Triclinic TaNbAgF12 from first principles

TaNbAgF12 was modelled from Ta2AgF12 (P-1) by replacing 50% of the Ta by Nb in an ordered pattern.

Structure relaxed by r2SCAN+D3(BJ) in the program VASP. Relaxed separately: rev-vdW-DF2 (VASP).

Computing times, on virtual CPUs of a shared Intel Xeon server
Method | k-points | One run
r2SCAN+D3(BJ) (VASP) | 7×7×4 | not given
r2SCAN+D3(BJ) (GPAW) | 7×7×4 | 11 min on 8 CPUs
rev-vdW-DF2 (VASP) | 7×7×4 | not given
One run is the wall time to compute the 15-atom cell from scratch, at fixed geometry with those k-points, plus any analysis of its bands, orbitals and charges, which differs between methods.

The density of states is a broadened average over interpolated bands, and can be 20% or more from the value at the Fermi level itself. The k-mesh alone can make changes of about 3% in the density of states, so its trend here is hardly resolved.

Method | Formation energy (eV/atom) | Volume per atom (Å³) | Density of states within 0.4 eV of E_F (states/eV per atom)
r2SCAN+D3(BJ) | −2.958 | 14.05 | 0.20
rev-vdW-DF2 | −2.818 | 14.63 | 0.21

It has no band gap in r2SCAN+D3(BJ), and the states at the Fermi level are mainly Ag d and F p. The hybrid HSE06+D3(BJ) in the program VASP has no result, as it failed a test of convergence.

The crystal is triclinic (P1). Its primitive cell in fractional coordinates:
a, b, c = 4.988, 5.439, 8.832 Å; α, β, γ = 76.47°, 88.4°, 65.16°
F 0.1715 0.2453 0.2756
F 0.8317 0.7545 0.7263
F 0.1993 0.2782 0.9236
F 0.8006 0.7214 0.0759
F 0.181 0.2789 0.6238
F 0.8186 0.7191 0.3779
F 0.2868 0.7402 0.8653
F 0.7145 0.2584 0.1346
F 0.2943 0.7512 0.545
F 0.7045 0.2495 0.455
F 0.3516 0.6922 0.2248
F 0.6454 0.3112 0.7751
Ag 0.0011 0.9998 0.9991
Nb 0.2314 0.5259 0.7199
Ta 0.7679 0.4743 0.2781